Relaxed structures: Hf2TiC3

One point defect at a time was put into Hf2TiC3: C vacancy (next to 6 Hf); Ti vacancy; C interstitial. The perfect cell has 24 atoms. Its lattice was held, and the atoms relaxed.

A neutral C vacancy (next to 6 Hf) in Hf2TiC3 (P-3m1), 24-atom cell, relaxed in r2SCAN (VASP):
{"group": "P-3m1", "cell": {"a": 6.433, "c": 7.843}, "sites": [["C", "2d", "1/3", "2/3", 0.6602], ["C", "3e", 0, 0.5, 0], ["C", "6i", 0.1661, 0.3322, 0.342], ["Hf", "2d", "1/3", "2/3", 0.1698], ["Hf", "6i", 0.1704, 0.3408, 0.8211], ["Ti", "1b", 0, 0, 0.5], ["Ti", "3f", 0, 0.5, 0.5]]}

A neutral C vacancy (next to 6 Hf) in Hf2TiC3 (P-3m1), 24-atom cell, relaxed in PBEsol (GPAW):
{"group": "P-3m1", "cell": {"a": 6.402, "c": 7.803}, "sites": [["C", "2d", "1/3", "2/3", 0.6586], ["C", "3e", 0, 0.5, 0], ["C", "6i", 0.1662, 0.3324, 0.3438], ["Hf", "2d", "1/3", "2/3", 0.1707], ["Hf", "6i", 0.17, 0.3401, 0.8213], ["Ti", "1b", 0, 0, 0.5], ["Ti", "3f", 0, 0.5, 0.5]]}

A neutral Ti vacancy in Hf2TiC3 (P-3m1), 24-atom cell, relaxed in PBEsol (GPAW):
{"group": "P-3m1", "cell": {"a": 6.402, "c": 7.803}, "sites": [["C", "1a", 0, 0, 0], ["C", "2d", "1/3", "2/3", 0.6534], ["C", "3e", 0, 0.5, 0], ["C", "6i", 0.1737, 0.3473, 0.3412], ["Hf", "2d", "1/3", "2/3", 0.1665], ["Hf", "6i", 0.1647, 0.3293, 0.8213], ["Ti", "3f", 0, 0.5, 0.5]]}

A neutral C interstitial in Hf2TiC3 (P-3m1), 24-atom cell, relaxed in r2SCAN (VASP):
25
Lattice="6.4326 0 0 -3.2163 5.5708 0 0 0 7.8433" pbc="T T T"
C 0.02 0.012 0
Hf 1.68 0.97 1.278
Hf 4.879 0.981 1.342
Hf 0.038 3.736 1.333
Hf 3.289 3.735 1.342
C 0.075 1.925 2.64
C -1.512 4.673 2.64
C 3.264 1.884 2.68
C 1.725 4.71 2.852
Ti 0.375 0.216 3.783
Ti 3.195 0.037 3.904
Ti 1.63 2.748 3.904
Ti -1.538 2.826 3.865
C 1.994 4.865 4.347
C 4.938 0.755 5.042
C 3.122 3.899 5.042
C 1.698 0.98 5.158
C -0.088 3.663 5.177
Hf 0.023 1.862 6.479
Hf 3.233 1.867 6.501
Hf -1.592 4.66 6.479
Hf 1.589 4.631 6.594
C 3.257 0.036 7.837
C -1.573 2.806 7.83
C 1.66 2.803 7.837

A neutral C interstitial in Hf2TiC3 (P-3m1), 24-atom cell, relaxed in PBEsol (GPAW):
25
Lattice="6.4023 0 0 -3.2012 5.5446 0 0 0 7.8027" pbc="T T T"
C 0.023 0.013 0.001
Hf 1.67 0.964 1.277
Hf 4.854 0.974 1.338
Hf 0.043 3.721 1.327
Hf 3.271 3.717 1.338
C 0.072 1.916 2.637
C -1.506 4.649 2.637
C 3.247 1.874 2.679
C 1.718 4.688 2.84
Ti 0.369 0.213 3.766
Ti -1.536 2.809 3.848
Ti 3.172 0.035 3.884
Ti 1.616 2.73 3.884
C 1.97 4.834 4.326
C 4.919 0.747 5.002
C 3.107 3.887 5.002
C 1.691 0.976 5.124
C -0.074 3.654 5.136
Hf 0.026 1.853 6.444
Hf -1.583 4.641 6.444
Hf 3.229 1.864 6.459
Hf 1.582 4.61 6.562
C 3.241 0.038 7.797
C -1.563 2.794 7.789
C 1.653 2.788 7.797
